Relaxed structures: CuAlO2

Biaxial strain was applied to CuAlO2 in the (010) plane. Positive strain is tensile. Indices refer to the conventional cell of the ordered crystal (Pna21). The atoms and the rest of the lattice relaxed, so that the only stress is the imposed one.

CuAlO2 (Pna21), +1% biaxial strain in the (010) plane, relaxed in PBEsol (VASP):
{"group": "Pna2_1", "cell": {"a": 5.262, "b": 6.26, "c": 5.349}, "sites": [["Al", "4a", 0.0852, 0.1203, 0.9942], ["Cu", "4a", 0.049, 0.6677, 0.0438], ["O", "4a", 0.0461, 0.0953, 0.3222], ["O", "4a", 0.0873, 0.6425, 0.4129]]}

CuAlO2 (Pna21), +2% biaxial strain in the (010) plane, relaxed in PBEsol (VASP):
{"group": "Pna2_1", "cell": {"a": 5.314, "b": 6.196, "c": 5.402}, "sites": [["Al", "4a", 0.0838, 0.1199, 0.9944], ["Cu", "4a", 0.0472, 0.668, 0.0471], ["O", "4a", 0.0443, 0.0972, 0.3202], ["O", "4a", 0.0914, 0.6429, 0.4116]]}

CuAlO2 (Pna21), +3% biaxial strain in the (010) plane, relaxed in PBEsol (VASP):
{"group": "Pna2_1", "cell": {"a": 5.366, "b": 6.133, "c": 5.455}, "sites": [["Al", "4a", 0.0824, 0.1195, 0.9947], ["Cu", "4a", 0.0461, 0.6677, 0.0497], ["O", "4a", 0.0426, 0.0991, 0.3184], ["O", "4a", 0.0955, 0.6434, 0.4104]]}

CuAlO2 (Pna21), +3% biaxial strain in the (010) plane, other dimensions held, relaxed in PBEsol (VASP):
{"group": "Pna2_1", "cell": {"a": 5.366, "b": 6.326, "c": 5.455}, "sites": [["Al", "4a", 0.0815, 0.1207, 0.9939], ["Cu", "4a", 0.0444, 0.6763, 0.0503], ["O", "4a", 0.0374, 0.0963, 0.3183], ["O", "4a", 0.0953, 0.6472, 0.4107]]}
